Relaxed structures: AuAg4In

In AuAg4In, every Ag atom was replaced by Ni, Cu or Pd. Each began in the structure of AuAg4In, and the atoms and the lattice relaxed within its symmetry.

AuAg4In (Cmmm), relaxed in PBEsol:
{"group": "Cmmm", "cell": {"a": 4.06, "b": 12.627, "c": 4.075}, "sites": [["Ag", "4i", 0, 0.3297, 0], ["Ag", "4j", 0, 0.1682, 0.5], ["Au", "2a", 0, 0, 0], ["In", "2c", 0, 0.5, 0.5]]}

AuAg4In (Cmmm), relaxed in r2SCAN+rVV10:
{"group": "Cmmm", "cell": {"a": 4.079, "b": 12.76, "c": 4.071}, "sites": [["Ag", "4i", 0, 0.3297, 0], ["Ag", "4j", 0, 0.1686, 0.5], ["Au", "2a", 0, 0, 0], ["In", "2c", 0, 0.5, 0.5]]}

AuAg4In (Cmmm), relaxed in HSE06:
{"group": "Cmmm", "cell": {"a": 4.148, "b": 12.586, "c": 4.206}, "sites": [["Ag", "4i", 0, 0.3306, 0], ["Ag", "4j", 0, 0.1677, 0.5], ["Au", "2a", 0, 0, 0], ["In", "2c", 0, 0.5, 0.5]]}

AuAg4In (Cmmm), relaxed in HSEsol:
{"group": "Cmmm", "cell": {"a": 4.089, "b": 12.384, "c": 4.144}, "sites": [["Ag", "4i", 0, 0.3304, 0], ["Ag", "4j", 0, 0.1677, 0.5], ["Au", "2a", 0, 0, 0], ["In", "2c", 0, 0.5, 0.5]]}

AuNi4In (Cmmm), relaxed in PBEsol:
{"group": "Cmmm", "cell": {"a": 3.953, "b": 9.925, "c": 3.943}, "sites": [["Au", "2a", 0, 0, 0], ["In", "2c", 0, 0.5, 0.5], ["Ni", "4i", 0, 0.3179, 0], ["Ni", "4j", 0, 0.1801, 0.5]]}

AuNi4In (Cmmm), relaxed in r2SCAN+rVV10:
{"group": "Cmmm", "cell": {"a": 3.969, "b": 9.837, "c": 3.961}, "sites": [["Au", "2a", 0, 0, 0], ["In", "2c", 0, 0.5, 0.5], ["Ni", "4i", 0, 0.3173, 0], ["Ni", "4j", 0, 0.1807, 0.5]]}

AuNi4In (Cmmm), relaxed in HSEsol (doubtful: it relaxed to a cell whose proportions differ from the given one's by over 8%):
{"group": "Cmmm", "cell": {"a": 4.147, "b": 8.797, "c": 4.15}, "sites": [["Au", "2a", 0, 0, 0], ["In", "2c", 0, 0.5, 0.5], ["Ni", "4i", 0, 0.317, 0], ["Ni", "4j", 0, 0.1783, 0.5]]}

AuCu4In (Cmmm), unstable to distortion according to a learned potential, relaxed in PBEsol:
{"group": "Cmmm", "cell": {"a": 4.258, "b": 9.1, "c": 4.259}, "sites": [["Au", "2a", 0, 0, 0], ["Cu", "4i", 0, 0.3169, 0], ["Cu", "4j", 0, 0.181, 0.5], ["In", "2c", 0, 0.5, 0.5]]}

AuCu4In (Cmmm), unstable to distortion according to a learned potential, relaxed in r2SCAN+rVV10:
{"group": "Cmmm", "cell": {"a": 4.251, "b": 9.145, "c": 4.252}, "sites": [["Au", "2a", 0, 0, 0], ["Cu", "4i", 0, 0.3168, 0], ["Cu", "4j", 0, 0.1816, 0.5], ["In", "2c", 0, 0.5, 0.5]]}

AuCu4In (Cmmm), unstable to distortion according to a learned potential, relaxed in HSEsol:
{"group": "Cmmm", "cell": {"a": 4.306, "b": 8.953, "c": 4.299}, "sites": [["Au", "2a", 0, 0, 0], ["Cu", "4i", 0, 0.3177, 0], ["Cu", "4j", 0, 0.1802, 0.5], ["In", "2c", 0, 0.5, 0.5]]}

AuPd4In (Cmmm), relaxed in PBEsol:
{"group": "Cmmm", "cell": {"a": 4.11, "b": 11.196, "c": 4.088}, "sites": [["Au", "2a", 0, 0, 0], ["In", "2c", 0, 0.5, 0.5], ["Pd", "4i", 0, 0.3316, 0], ["Pd", "4j", 0, 0.168, 0.5]]}

AuPd4In (Cmmm), relaxed in r2SCAN+rVV10:
{"group": "Cmmm", "cell": {"a": 4.144, "b": 11.114, "c": 4.124}, "sites": [["Au", "2a", 0, 0, 0], ["In", "2c", 0, 0.5, 0.5], ["Pd", "4i", 0, 0.3321, 0], ["Pd", "4j", 0, 0.1674, 0.5]]}

AuPd4In (Cmmm), relaxed in HSE06 (doubtful: it relaxed to a cell whose proportions differ from the given one's by over 8%):
{"group": "Cmmm", "cell": {"a": 4.288, "b": 10.579, "c": 4.271}, "sites": [["Au", "2a", 0, 0, 0], ["In", "2c", 0, 0.5, 0.5], ["Pd", "4i", 0, 0.3336, 0], ["Pd", "4j", 0, 0.1653, 0.5]]}

AuPd4In (Cmmm), relaxed in HSEsol:
{"group": "Cmmm", "cell": {"a": 4.185, "b": 10.725, "c": 4.167}, "sites": [["Au", "2a", 0, 0, 0], ["In", "2c", 0, 0.5, 0.5], ["Pd", "4i", 0, 0.333, 0], ["Pd", "4j", 0, 0.1663, 0.5]]}

AuCu4In (Cmmm), held on the lattice of AuAg4In, relaxed in r2SCAN:
{"group": "Cmmm", "cell": {"a": 4.098, "b": 12.874, "c": 4.097}, "sites": [["Au", "2a", 0, 0, 0], ["Cu", "4i", 0, 0.3113, 0], ["Cu", "4j", 0, 0.1885, 0.5], ["In", "2c", 0, 0.5, 0.5]]}

AuCu4In (Cmmm), held on the lattice of AuAg4In, relaxed in PBEsol:
{"group": "Cmmm", "cell": {"a": 4.06, "b": 12.627, "c": 4.076}, "sites": [["Au", "2a", 0, 0, 0], ["Cu", "4i", 0, 0.3141, 0], ["Cu", "4j", 0, 0.1845, 0.5], ["In", "2c", 0, 0.5, 0.5]]}

AuCu4In (Cmmm), held on the lattice of AuAg4In, relaxed in r2SCAN+rVV10:
{"group": "Cmmm", "cell": {"a": 4.075, "b": 12.76, "c": 4.074}, "sites": [["Au", "2a", 0, 0, 0], ["Cu", "4i", 0, 0.3129, 0], ["Cu", "4j", 0, 0.1864, 0.5], ["In", "2c", 0, 0.5, 0.5]]}

AuCu4In (Cmmm), held on the lattice of AuAg4In, relaxed in HSEsol:
{"group": "Cmmm", "cell": {"a": 4.089, "b": 12.383, "c": 4.144}, "sites": [["Au", "2a", 0, 0, 0], ["Cu", "4i", 0, 0.3183, 0], ["Cu", "4j", 0, 0.1807, 0.5], ["In", "2c", 0, 0.5, 0.5]]}
